Crystal record: Ni4InGaZn2 (Pmmm)

Ni4InGaZn2 was derived from Ni4InGaAl2 (Pmmm; itself made from Co2GaAl by substitution) by replacing Al by Zn.

How was it computed?
VASP relaxed the cell in PBEsol, with PBE PAW potentials (Ni, Zn, Ga_d, In_d), a 450 eV cutoff, Gaussian smearing of 0.1 eV. A copy was also relaxed with the machine-learned potential PET-OMat-S.

Computing times, on virtual CPUs of a shared server
Method | k-points | One run
PBEsol (VASP) | 13×7×7 | 2.8 min on 2 CPUs
r2SCAN (VASP) | 13×7×7 | 4.3 min on 8 CPUs
PET-OMat-S | n/a | under 1 s on 1 CPU
One run is the wall time to compute the 8-atom cell from scratch, at fixed geometry with those k-points, plus any analysis of its bands, orbitals and charges, which differs between methods.

The density of states is a broadened average over interpolated bands, and can be 20% or more from the value at the Fermi level itself. The properties listed below are for a state with no moment on Ni.

What does the calculation predict?
Formation energy (eV/atom): PBEsol gives −0.255, PET-OMat-S gives −0.218
Volume per atom (Å³): PBEsol gives 12.49, PET-OMat-S gives 13.03
Bulk modulus (GPa): PET-OMat-S gives 138
Density of states at E_F (states/eV per atom): PBEsol gives 0.54

It has no band gap in PBEsol, and the states at the Fermi level are mainly Ni d.

What is known of its stability?
At 0 K, PET-OMat-S finds no imaginary vibration in a supercell of 16 atoms.

Where are the atoms?
The crystal is orthorhombic (Pmmm). Its primitive cell in extended XYZ format, in Å:
8
Lattice="2.9053 0 0 0 5.5325 0 0 0 6.2159" pbc="T T T"
Zn 0 0 0
Zn 0 0 3.108
Ni 1.453 1.35 1.436
Ni 1.453 4.182 1.436
Ni 1.453 1.35 4.78
Ni 1.453 4.182 4.78
Ga 0 2.766 0
In 0 2.766 3.108